Relaxed structures: MoVSe4

One point defect at a time was put into MoVSe4: Se-on-V antisite; Se vacancy (next to 1 Mo and 2 V); Mo vacancy. The perfect cell has 24 atoms. Its lattice was held, and the atoms relaxed.

MoVSe4 (Pmma), spin-polarized, relaxed in rVV10:
{"group": "Pmma", "cell": {"a": 12.862, "b": 3.358, "c": 5.854}, "sites": [["Mo", "2e", 0.25, 0, 0.3362], ["Se", "4i", 0.1234, 0, 0.6748], ["Se", "4j", 0.1218, 0.5, 0.1644], ["V", "2f", 0.25, 0.5, 0.8338]]}

A neutral Se-on-V antisite in MoVSe4 (Pmma), 24-atom cell, spin-polarized, relaxed in rVV10:
{"group": "Amm2", "cell": {"a": 12.862, "b": 6.717, "c": 11.709}, "sites": [["Mo", "4d", 0, 0.2417, 0.9233], ["Mo", "4e", 0.5, 0.249, 0.5848], ["Se", "2a", 0, 0, 0.6045], ["Se", "4c", 0.1266, 0, 0.3339], ["Se", "4c", 0.1295, 0, 0.8405], ["Se", "4c", 0.3718, 0, 0.6717], ["Se", "4c", 0.3728, 0, 0.1719], ["Se", "8f", 0.1377, 0.2237, 0.0856], ["Se", "8f", 0.3738, 0.25, 0.4155], ["V", "2a", 0, 0, 0.1666], ["V", "2b", 0.5, 0, 0.3365], ["V", "2b", 0.5, 0, 0.8357]]}

A neutral Se vacancy (next to 1 Mo and 2 V) in MoVSe4 (Pmma), 24-atom cell, spin-polarized, relaxed in rVV10:
23
Lattice="0 6.7168 0 0 -3.3584 -5.8543 -12.8621 0 0" pbc="T T T"
V -3.272 -1.466 -5.017
V -3.272 1.466 -5.017
Se -11.311 -1.679 -4.879
Se -8.007 -1.686 -4.877
Se -11.311 1.679 -4.879
Se -8.007 1.686 -4.877
Se -4.959 0 -3.954
Se -4.336 3.358 -4.004
Mo -9.654 0 -3.88
Se -1.578 0 -3.929
Mo -9.664 3.358 -3.872
Mo -3.256 0 -1.959
Se -11.276 0 -1.891
Se -8.035 0 -1.892
Se -11.284 3.358 -1.885
Se -8.033 3.358 -1.893
Mo -3.211 3.358 -1.812
V -9.656 1.682 -0.952
Se -4.95 1.7 -0.998
V -9.656 5.035 -0.952
Se -4.95 5.017 -0.998
Se -1.54 1.652 -0.943
Se -1.54 5.065 -0.943

A neutral Mo vacancy in MoVSe4 (Pmma), 24-atom cell, spin-polarized, relaxed in rVV10:
23
Lattice="0 6.7168 0 0 -3.3584 -5.8543 -12.8621 0 0" pbc="T T T"
Se -7.871 -1.319 -5.226
Se -11.495 1.545 -4.955
V -3.213 -1.678 -4.883
V -3.212 1.669 -4.884
Se -11.068 -1.906 -4.831
Se -8.183 1.962 -4.798
Se -4.838 0 -3.95
Se -1.576 -0.009 -3.961
Mo -9.758 0.074 -4.012
Se -1.593 3.355 -3.953
Se -4.839 3.356 -3.948
Se -8.137 -0.072 -2
Mo -3.197 -0.014 -1.98
Mo -3.209 3.354 -1.965
Se -11.324 -0.053 -1.95
Se -11.188 3.339 -1.916
Se -7.923 3.265 -1.539
V -9.763 1.669 -0.972
Se -4.835 1.654 -0.969
Se -1.553 1.669 -0.96
Se -4.86 5.039 -0.957
Se -1.562 5.03 -0.959
V -9.694 5 -0.827
